Relaxed structures: MoWN2

The W and Mo atoms of MoWN2 were arranged in different patterns on the sites that they share. All patterns used one cell of 16 atoms with 8 of these sites, and the atoms and the lattice relaxed.

MoWN2 (P-6m2), P-6m2 order with 12% unlike pairs, relaxed in PBE:
{"group": "P-6m2", "cell": {"a": 2.856, "c": 11.477}, "sites": [["Mo", "2g", 0, 0, 0.1234], ["N", "1e", "2/3", "1/3", 0], ["N", "1f", "2/3", "1/3", 0.5], ["N", "2h", "1/3", "2/3", 0.2505], ["W", "2g", 0, 0, 0.3735]]}

MoWN2 (P3m1), unstable to distortion according to a learned potential, relaxed in PBE:
{"group": "P3m1", "cell": {"a": 2.857, "c": 22.948}, "sites": [["Mo", "1a", 0, 0, 0.1247], ["Mo", "1a", 0, 0, 0.3746], ["Mo", "1a", 0, 0, 0.7511], ["Mo", "1a", 0, 0, 0.8746], ["N", "1b", "1/3", "2/3", 0.1877], ["N", "1b", "1/3", "2/3", 0.4378], ["N", "1b", "1/3", "2/3", 0.6876], ["N", "1b", "1/3", "2/3", 0.9379], ["N", "1c", "2/3", "1/3", 0.0618], ["N", "1c", "2/3", "1/3", 0.3118], ["N", "1c", "2/3", "1/3", 0.5628], ["N", "1c", "2/3", "1/3", 0.8128], ["W", "1a", 0, 0, 0.2497], ["W", "1a", 0, 0, 0.4995], ["W", "1a", 0, 0, 0.626], ["W", "1a", 0, 0, 0.9997]]}

MoWN2 (P-3m1), unstable to distortion according to a learned potential, relaxed in PBE:
{"group": "P-3m1", "cell": {"a": 2.856, "c": 22.954}, "sites": [["Mo", "1a", 0, 0, 0], ["Mo", "1b", 0, 0, 0.5], ["Mo", "2c", 0, 0, 0.3764], ["N", "2d", "1/3", "2/3", 0.1879], ["N", "2d", "1/3", "2/3", 0.4378], ["N", "2d", "1/3", "2/3", 0.6873], ["N", "2d", "1/3", "2/3", 0.937], ["W", "2c", 0, 0, 0.1248], ["W", "2c", 0, 0, 0.2513]]}

MoWN2 (P-6m2), P-6m2 order with 6% unlike pairs, unstable to distortion according to a learned potential, relaxed in PBE:
{"group": "P-6m2", "cell": {"a": 2.856, "c": 22.959}, "sites": [["Mo", "2g", 0, 0, 0.3146], ["Mo", "2g", 0, 0, 0.4381], ["N", "1c", "1/3", "2/3", 0], ["N", "1d", "1/3", "2/3", 0.5], ["N", "2h", "1/3", "2/3", 0.2507], ["N", "2i", "2/3", "1/3", 0.1258], ["N", "2i", "2/3", "1/3", 0.3758], ["W", "2g", 0, 0, 0.0631], ["W", "2g", 0, 0, 0.1895]]}
